Zn5STe4 (I4/mmm)

This crystal was modelled from Pb5STe4 (I4/mmm; itself made from Pb5SeTe4 by substitution) by replacing Pb by Sn, then replacing Sn by Ge, then replacing Ge by Zn.

How was it computed?
VASP relaxed the cell in PBE, with PBE PAW potentials (S, Zn, Te), a 500 eV cutoff, Gaussian smearing of 0.1 eV. A copy was also relaxed with the machine-learned potential PET-OMat-S.

Computing times, on virtual CPUs of a shared server
Method | k-points | One run
PBE (VASP) | 7×7×7 | 3.8 min on 2 CPUs
PET-OMat-S | n/a | under 1 s on 1 CPU
One run is the wall time to compute the 10-atom cell from scratch, at fixed geometry with those k-points, plus any analysis of its bands, orbitals and charges, which differs between methods.

A machine-learned potential finds that this structure, once disturbed, distorts and gains at least 145 meV per atom. The density of states is a broadened average over interpolated bands, and can be 20% or more from the value at the Fermi level itself. The formation energy's elemental references include the S8 molecule.

What does the calculation predict?
Formation energy (eV/atom): PBE gives −0.212, PET-OMat-S gives −0.218
Volume per atom (Å³): PBE gives 24.32, PET-OMat-S gives 24.13
Bulk modulus (GPa): PET-OMat-S gives 29
Density of states at E_F (states/eV per atom): PBE gives 0.29

It has no band gap in PBE, and the states at the Fermi level are mainly Te p. Local-orbital vdW-DF-C09 in the program SIESTA disagrees on the volume per atom, giving 22.23 Å³.

What is known of its stability?
At 0 K, PET-OMat-S finds it unstable, with imaginary vibration at the zone centre (down to 133i cm⁻¹).

Where are the atoms?
The crystal is tetragonal (I4/mmm). Its primitive cell in POSCAR format:
Zn5STe4
1.0
0 -3.9101 0
-3.9101 0 0
1.955 -1.955 -15.9083
S Te Zn
1 4 5
Direct
0.5 0.5 0
0.911 0.089 0.178
0.3044 0.6956 0.3912
0.6956 0.3044 0.6088
0.089 0.911 0.822
0.2177 0.7823 0.5646
0.4245 0.5755 0.1509
0.7823 0.2177 0.4354
0.5755 0.4245 0.8491
0 0 0